Relaxed structures: LiZnPS4

In LiZnPS4, every S atom was replaced by O or Se. Each began in the structure of LiZnPS4, and the atoms and the lattice relaxed within its symmetry.

LiZnPS4 (I-4), relaxed in LDA (GPAW):
{"group": "I-4", "cell": {"a": 5.626, "c": 8.809}, "sites": [["Li", "2a", 0, 0, 0], ["P", "2d", 0, 0.5, 0.75], ["S", "8g", 0.2175, 0.269, 0.636], ["Zn", "2b", 0, 0, 0.5]]}

LiZnPS4 (I-4), relaxed in rSCAN (GPAW):
{"group": "I-4", "cell": {"a": 5.762, "c": 8.963}, "sites": [["Li", "2a", 0, 0, 0], ["P", "2d", 0, 0.5, 0.75], ["S", "8g", 0.2094, 0.2754, 0.6343], ["Zn", "2b", 0, 0, 0.5]]}

LiZnPSe4 (I-4), relaxed in r2SCAN (VASP):
{"group": "I-4", "cell": {"a": 6.075, "c": 9.449}, "sites": [["Li", "2a", 0, 0, 0], ["P", "2d", 0, 0.5, 0.75], ["Se", "8g", 0.2173, 0.269, 0.6344], ["Zn", "2b", 0, 0, 0.5]]}

LiZnPSe4 (I-4), relaxed in LDA (GPAW):
{"group": "I-4", "cell": {"a": 5.91, "c": 9.252}, "sites": [["Li", "2a", 0, 0, 0], ["P", "2d", 0, 0.5, 0.75], ["Se", "8g", 0.2266, 0.2605, 0.6369], ["Zn", "2b", 0, 0, 0.5]]}

LiZnPSe4 (I-4), relaxed in rSCAN (GPAW):
{"group": "I-4", "cell": {"a": 6.068, "c": 9.447}, "sites": [["Li", "2a", 0, 0, 0], ["P", "2d", 0, 0.5, 0.75], ["Se", "8g", 0.2173, 0.2677, 0.6345], ["Zn", "2b", 0, 0, 0.5]]}

LiZnPSe4 (I-4), held on the lattice of LiZnPS4, relaxed in r2SCAN (VASP):
{"group": "I-4", "cell": {"a": 5.759, "c": 8.976}, "sites": [["Li", "2a", 0, 0, 0], ["P", "2d", 0, 0.5, 0.75], ["Se", "8g", 0.2391, 0.2594, 0.6393], ["Zn", "2b", 0, 0, 0.5]]}

LiZnPSe4 (I-4), held on the lattice of LiZnPS4, relaxed in PBEsol (Quantum ESPRESSO):
{"group": "I-4", "cell": {"a": 5.719, "c": 8.881}, "sites": [["Li", "2a", 0, 0, 0], ["P", "2d", 0, 0.5, 0.75], ["Se", "8g", 0.2443, 0.2536, 0.6423], ["Zn", "2b", 0, 0, 0.5]]}
